AuPd2CoSn2 (P3m1)

This crystal was built from AuPd2NiSn2 (P3m1; itself made from Pd3AuSn2 by substitution) by replacing Ni by Co.

The geometry is from r2SCAN (our DFT code, 500 eV cutoff) under symmetry constraints. Values from the hybrid HSE06 (our DFT code), PBEsol (our DFT code) and the machine-learned potential PET-OMat-S follow a separate relaxation.

Computing times, on virtual CPUs of a shared AMD EPYC server
Method | k-points | One run
r2SCAN (our DFT code) | 9×9×6 | 73 s on 1 CPU
r2SCAN (VASP) | 9×9×6 | not given
PBEsol (our DFT code) | 9×9×6 | 49 s on 1 CPU
r2SCAN (our DFT code, second run) | 9×9×6 | 53 s on 1 CPU
rMS-RPBEl (VASP) | 9×9×6 | not given
HSE06 (our DFT code) | 7×7×5 | 83 s on 4 CPUs
PET-OMat-S | n/a | under 1 s on 1 CPU
One run is the wall time to compute the 6-atom cell from scratch, at fixed geometry with those k-points, plus any analysis of its bands, orbitals and charges, which differs between methods.

The properties listed below are for a state with no moment on Co. HSE06 tends to make a metal's bands too wide and its moments too large, so a GGA is often nearer to measurement. The density of states is a broadened average over interpolated bands, and can be 20% or more from the value at the Fermi level itself.

Trigonal, P3m1 (No. 156), with a = 4.483 Å, c = 5.658 Å
Co 1a (0, 0, 0.262)
Pd 1c (2/3, 1/3, 0.722), 1b (1/3, 2/3, 0.002)
Sn 1c (2/3, 1/3, 0.227), 1a (0, 0, 0.794)
Au 1b (1/3, 2/3, 0.492)

Property | r2SCAN | HSE06 | PBEsol | PET-OMat-S
Formation energy (eV/atom) | −0.130 | −0.189 | −0.251 | −0.219
Volume per atom (Å³) | 16.42 | 16.31 | 16.10 | 16.98
Bulk modulus (GPa) | n/a | 145 | 158 | 123
Density of states at E_F (states/eV per atom) | 0.56 | 0.42 | 0.59 | n/a
Shear modulus (GPa) | n/a | n/a | 30 | 23
Debye temperature from elasticity (K) | n/a | n/a | 210 | 187
Highest phonon at Γ (cm⁻¹) | n/a | 203 | 207 | 188

It has no band gap in r2SCAN. It has none in HSE06 either.

At 0 K, PBEsol finds no imaginary vibration at the zone centre.